Orthorhombic Mn2Fe2Co3Ni9 from first principles

The starting structure is that of Ni3Fe (Pm-3m), with 1/4 of the Ni replaced by Co and 1/2 of the Fe replaced by Mn in one ordered arrangement.

How was it computed?
Our DFT code relaxed the cell in r2SCAN, with our DFT code's soft PAW datasets, plane waves to 500 eV, Gaussian smearing of 0.1 eV. A copy was also relaxed with PBEsol (our DFT code).

Computing times, on virtual CPUs of a shared AMD EPYC server
Method | k-points | One run
r2SCAN (our DFT code) | 9×9×2 | 2.7 min on 4 CPUs
r2SCAN (VASP) | 9×9×2 | not given
PBEsol (our DFT code) | 9×9×2 | 2.5 min on 2 CPUs
MS0 (VASP) | 9×9×2 | not given
r2SCAN+rVV10 (our DFT code) | 9×9×2 | 4.1 min on 2 CPUs
HSE06 (our DFT code) | 9×9×2 | 3.3 min on 16 CPUs
HSE12 (our DFT code) | 9×9×2 | 2.8 min on 16 CPUs
One run is the wall time to compute the 16-atom cell from scratch, at fixed geometry with those k-points, plus any analysis of its bands, orbitals and charges, which differs between methods.

r2SCAN tends to overstate a metal's moments. The formation energy's elemental references include antiferromagnetic fcc Mn. The density of states is a broadened average over interpolated bands, and can be 20% or more from the value at the Fermi level itself. The spins were started parallel, and another order may lie lower. The k-mesh alone can make changes of about 3% in the density of states, so its trend here is hardly resolved.

What does the calculation predict?
Property | r2SCAN | PBEsol
Formation energy (eV/atom) | −0.134 | −0.045
Bulk modulus (GPa) | n/a | 212
Density of states within 0.4 eV of E_F (states/eV per atom) | 0.56 | 1.04
Shear modulus (GPa) | n/a | 114

The hybrid HSE12 in our DFT code disagrees on the density of states within 0.4 eV of E_F, giving 0.20 states/eV per atom. The hybrid HSE06 in our DFT code disagrees on the density of states within 0.4 eV of E_F, giving 0.25 states/eV per atom.

What is known of its stability?
At 0 K, PBEsol finds no imaginary vibration at the zone centre.

Where are the atoms?
The crystal is orthorhombic (Pmm2). Its primitive cell in POSCAR format:
Mn2Fe2Co3Ni9
1.0
3.5516 0 0
0 3.5194 0
0 0 14.1744
Mn Fe Co Ni
2 2 3 9
Direct
0 0 0.0042
0 0 0.7456
0 0 0.2505
0 0 0.4995
0 0.5 0.1316
0.5 0 0.6189
0.5 0 0.8751
0.5 0.5 0.0029
0.5 0 0.1303
0.5 0.5 0.2535
0.5 0 0.3746
0 0.5 0.3756
0.5 0.5 0.4967
0 0.5 0.6195
0.5 0.5 0.7473
0 0.5 0.8744